Crystal record: Ru4Zn2AlGe (P4/mmm)

This crystal was modelled from Ru4Zn2GaGe (P4/mmm) by replacing Ga by Al.

How was it computed?
r2SCAN: meta-GGA DFT, gave the structure
HSE06: hybrid DFT, at the r2SCAN geometry
PBEsol: plane-wave DFT, relaxed for itself

Computing times, on virtual CPUs of a shared AMD EPYC server
Method | k-points | One run
r2SCAN | 9×9×7 | 47 s on 1 CPU
PBEsol | 9×9×7 | 32 s on 1 CPU
r2SCAN+D3(BJ)-ATM | 9×9×7 | 25 s on 1 CPU
HSE06 | 7×7×6 | 69 s on 4 CPUs
PBEsol+DMFT (w2dynamics) | 10×10×8 | not given
One run is the wall time to compute the 8-atom cell from scratch, at fixed geometry with those k-points, plus any analysis of its bands, orbitals and charges, which differs between methods. DMFT's k-points and times are for primitive cells, which can have fewer atoms, and one run covers its bands and all the iterations of its loop.

The resistivity is only the part that phonons cause in a perfect, ordered crystal, by the Boltzmann equation with harmonic phonons and no thermal expansion. In tests, half of 74 compounds measured 1.1 to 2 times r2SCAN's value, or 1.2 to 2.1 times PBEsol's, in part from their defects. A quarter measured more, carbides often several times as much, and a few about a third less than was computed. The mean over directions is the inverse of the mean conductivity, and is near a polycrystal's value. HSE06 tends to make a metal's bands too wide and its moments too large, so a GGA is often nearer to measurement. The density of states is a broadened average over interpolated bands, and can be 20% or more from the value at the Fermi level itself.

Where are the atoms?
Tetragonal, P4/mmm (No. 123), with a = 4.226 Å, c = 5.973 Å
Zn 1a (0, 0, 0), 1d (1/2, 1/2, 1/2)
Al 1b (0, 0, 1/2)
Ge 1c (1/2, 1/2, 0)
Ru 4i (0, 1/2, 0.246)

What is known of its stability?
At 0 K, r2SCAN finds no imaginary vibration in a supercell of 144 atoms.

What does the calculation predict?
Property | Method and value
Formation energy (eV/atom) | r2SCAN gives −0.227, PBEsol gives −0.201
Volume per atom (Å³) | r2SCAN gives 13.33, PBEsol gives 13.20
Resistivity from phonons at 300 K (mean over directions), in μΩ cm | r2SCAN gives 13.8, PBEsol gives 13.4
Bulk modulus (GPa) | PBEsol gives 224
Density of states at E_F (states/eV per atom) | r2SCAN gives 1.00, HSE06 gives 0.84, PBEsol gives 1.03

It has no band gap in r2SCAN, and the states at the Fermi level are mainly Ru d. It has none in HSE06 either. Dynamical mean-field theory (PBEsol+DMFT in w2dynamics; U = 4.7 eV and J = 0.62 eV on Ru d) describes the paramagnet at 600 K. Such results depend on U and J. The paramagnet is a Fermi liquid. It has a mass enhancement of 1.3 and no large unscreened d moment.